Orthorhombic TiIr2NbO8 from first principles

This crystal was built from TiV2NbO8 (Cmmm; itself made from VO2 by substitution) by replacing V by Ir.

Method
We optimised the atoms and lattice with plane-wave PBE in VASP, keeping the symmetry. We then ran r2SCAN (VASP) on the result. For comparison we relaxed it with the machine-learned potential MACE-MPA-0.

Computing times, on virtual CPUs of a shared server
Method | k-points | Work | Runs | Total CPU time
PBE (VASP) | 7×7×5 | 4 cells of 12 atoms, relaxed | 22 | 2.2 h
r2SCAN (VASP) | 7×7×5 | 4 cells of 12 atoms, fixed geometry | 11 | 74 min
MACE-MPA-0 | n/a | 4 cells of 12 atoms, relaxed, some with phonons and elastic constants | 93 | 0.9 min
This crystal was computed as one of a series. A total includes any relaxation, mostly from another method's geometry, and further runs for band edges, spin states, other properties or references, whose cells and meshes can differ.

The density of states is a broadened average over interpolated bands, and can be 20% or more from the value at the Fermi level itself.

Structure
The crystal is orthorhombic (Cmmm). Its primitive cell in extended XYZ format, in Å:
12
Lattice="3.2781 -3.2835 0 3.2781 3.2835 0 0 0 6.2534" pbc="T T T"
O 3.278 -1.264 4.694
O 3.278 1.264 4.694
O 5.286 0 0
O 1.27 0 0
O 3.278 -1.264 1.559
O 3.278 1.264 1.559
O 5.266 0 3.127
O 1.291 0 3.127
Ti 3.278 0 3.127
Ir 0 0 4.673
Ir 0 0 1.58
Nb 3.278 0 0

Stability
At 0 K, MACE-MPA-0 finds it unstable, with imaginary vibration at the zone centre (down to 129i cm⁻¹).

Properties
Property | Method and value
Formation energy (eV/atom) | PBE gives −1.809
Volume per atom (Å³) | PBE gives 11.22, MACE-MPA-0 gives 11.43
Bulk modulus (GPa) | MACE-MPA-0 gives 222
Density of states within 0.4 eV of E_F (states/eV per atom) | PBE gives 0.35, r2SCAN gives 0.29

It has no band gap in PBE, and the states at the Fermi level are mainly Ir d and O p.